Computed properties of AgCu2In (P-6m2)

This crystal was built from AgCu2Sn (P-6m2; itself made from AuSn by substitution) by replacing Sn by In.

Structure relaxed by r2SCAN in our DFT code. Relaxed separately: PBEsol (our DFT code).

Computing times, on virtual CPUs of a shared Intel Xeon (Granite Rapids) server
Method | k-points | One run
r2SCAN (our DFT code) | 11×11×8 | 1.8 min on 1 CPU
r2SCAN (VASP) | 11×11×8 | not given
PBEsol (our DFT code) | 11×11×8 | 50 s on 1 CPU
r2SCAN+D3(BJ)-ATM (our DFT code) | 11×11×8 | 54 s on 1 CPU
One run is the wall time to compute the 4-atom cell from scratch, at fixed geometry with those k-points, plus any analysis of its bands, orbitals and charges, which differs between methods.

A machine-learned potential finds that this structure, once disturbed, distorts and gains at least 64 meV per atom. The plasma energy is the unscreened one, from the bands' slopes on the Fermi surface, which was sampled on a fine grid of its own, and not on the k-mesh. It is not the plasmon's energy, which is shifted by transitions between bands. Among metals that have been measured, Drude fits to optical data mostly come within 10% of such values for simple and noble metals. They are up to about 40% lower for transition metals and their compounds, and lower still for strongly correlated ones. The mean over directions is a root mean square. The product ρλ of resistivity and mean free path follows from the Fermi surface alone, which was sampled on a fine grid of its own, and not on the k-mesh. It assumes one mean free path λ for all electrons, and gives neither ρ nor λ by itself. The smaller it is, the less resistivity a thin film's or wire's surfaces add. As a guide to real films it is rough: among metals that have been measured, fits to resistivity against thickness match it for some, and are larger for most, at times tenfold. The mean over directions is a harmonic one.

Method | Formation energy (eV/atom) | Volume per atom (Å³) | Drude plasma energy (mean over directions), in eV | Resistivity times mean free path, ρλ (mean over directions), in 10⁻¹⁶ Ω m²
r2SCAN | 0.199 | 17.73 | 7.82 | 9.49
PBEsol | 0.221 | 17.31 | 7.88 | 9.05

It has no band gap in r2SCAN.

At 0 K, PBEsol finds it unstable against strain. In r2SCAN it is unstable against its elements.

Hexagonal, P-6m2 (No. 187), with a = 4.122 Å, c = 4.821 Å
Cu 2g (0, 0, 0.251)
Ag 1f (2/3, 1/3, 1/2)
In 1c (1/3, 2/3, 0)